Relaxed structures: SiSn

In SiSn, one Si atom in 15 (next to 4 Si) was replaced by Co, As or Pb. All runs used one cell of 30 atoms, in which the atoms and the lattice relaxed.

Co substituting for Si (next to 4 Si) in SiSn (I-4), 1 in 15, spin-polarized, relaxed in r2SCAN:
{"group": "I-4", "cell": {"a": 9.44, "c": 17.89}, "sites": [["Co", "2c", 0, 0.5, 0.25], ["Si", "4f", 0, 0.5, 0.5832], ["Si", "8g", 0.0908, 0.3262, 0.18], ["Si", "8g", 0.0925, 0.3167, 0.506], ["Si", "8g", 0.0948, 0.3159, 0.8403], ["Sn", "2a", 0, 0, 0], ["Sn", "4e", 0, 0, 0.3336], ["Sn", "8g", 0.1032, 0.7814, 0.0913], ["Sn", "8g", 0.1077, 0.7852, 0.7572], ["Sn", "8g", 0.1095, 0.7822, 0.4216]]}

Co substituting for Si (next to 4 Si) in SiSn (I-4), 1 in 15, spin-polarized, relaxed in PBEsol:
{"group": "I-4", "cell": {"a": 9.384, "c": 17.848}, "sites": [["Co", "2c", 0, 0.5, 0.25], ["Si", "4f", 0, 0.5, 0.5831], ["Si", "8g", 0.0898, 0.33, 0.1817], ["Si", "8g", 0.0927, 0.3171, 0.5059], ["Si", "8g", 0.0957, 0.3158, 0.8407], ["Sn", "2a", 0, 0, 0], ["Sn", "4e", 0, 0, 0.3339], ["Sn", "8g", 0.1017, 0.7804, 0.0919], ["Sn", "8g", 0.1081, 0.7851, 0.7578], ["Sn", "8g", 0.1105, 0.7808, 0.4217]]}

As substituting for Si (next to 4 Si) in SiSn (I-4), 1 in 15, relaxed in r2SCAN:
{"group": "I-4", "cell": {"a": 9.503, "c": 18.017}, "sites": [["As", "2c", 0, 0.5, 0.25], ["Si", "4f", 0, 0.5, 0.5833], ["Si", "8g", 0.0928, 0.3165, 0.5071], ["Si", "8g", 0.0931, 0.3166, 0.8405], ["Si", "8g", 0.0953, 0.3097, 0.1711], ["Sn", "2a", 0, 0, 0], ["Sn", "4e", 0, 0, 0.3334], ["Sn", "8g", 0.1051, 0.7835, 0.7553], ["Sn", "8g", 0.1063, 0.7855, 0.4233], ["Sn", "8g", 0.1092, 0.7845, 0.0887]]}

As substituting for Si (next to 4 Si) in SiSn (I-4), 1 in 15, relaxed in PBEsol:
{"group": "I-4", "cell": {"a": 9.468, "c": 17.94}, "sites": [["As", "2c", 0, 0.5, 0.25], ["Si", "4f", 0, 0.5, 0.5833], ["Si", "8g", 0.0931, 0.3166, 0.8407], ["Si", "8g", 0.0933, 0.3166, 0.5074], ["Si", "8g", 0.0955, 0.3102, 0.1713], ["Sn", "2a", 0, 0, 0], ["Sn", "4e", 0, 0, 0.3333], ["Sn", "8g", 0.1053, 0.7829, 0.7555], ["Sn", "8g", 0.1058, 0.7851, 0.4235], ["Sn", "8g", 0.1093, 0.7839, 0.089]]}

Pb substituting for Si (next to 4 Si) in SiSn (I-4), 1 in 15, relaxed in r2SCAN:
{"group": "I-4", "cell": {"a": 9.557, "c": 18.143}, "sites": [["Pb", "2c", 0, 0.5, 0.25], ["Si", "4f", 0, 0.5, 0.5831], ["Si", "8g", 0.0896, 0.3176, 0.505], ["Si", "8g", 0.0975, 0.3194, 0.8399], ["Si", "8g", 0.1013, 0.2959, 0.1665], ["Sn", "2a", 0, 0, 0], ["Sn", "4e", 0, 0, 0.3344], ["Sn", "8g", 0.0976, 0.784, 0.7559], ["Sn", "8g", 0.1101, 0.7877, 0.0878], ["Sn", "8g", 0.1115, 0.7883, 0.4246]]}

Pb substituting for Si (next to 4 Si) in SiSn (I-4), 1 in 15, relaxed in PBEsol:
{"group": "I-4", "cell": {"a": 9.52, "c": 18.082}, "sites": [["Pb", "2c", 0, 0.5, 0.25], ["Si", "4f", 0, 0.5, 0.5832], ["Si", "8g", 0.0896, 0.3181, 0.505], ["Si", "8g", 0.098, 0.3199, 0.84], ["Si", "8g", 0.1015, 0.2958, 0.1667], ["Sn", "2a", 0, 0, 0], ["Sn", "4e", 0, 0, 0.3346], ["Sn", "8g", 0.097, 0.7838, 0.756], ["Sn", "8g", 0.1103, 0.7874, 0.088], ["Sn", "8g", 0.1117, 0.788, 0.4249]]}
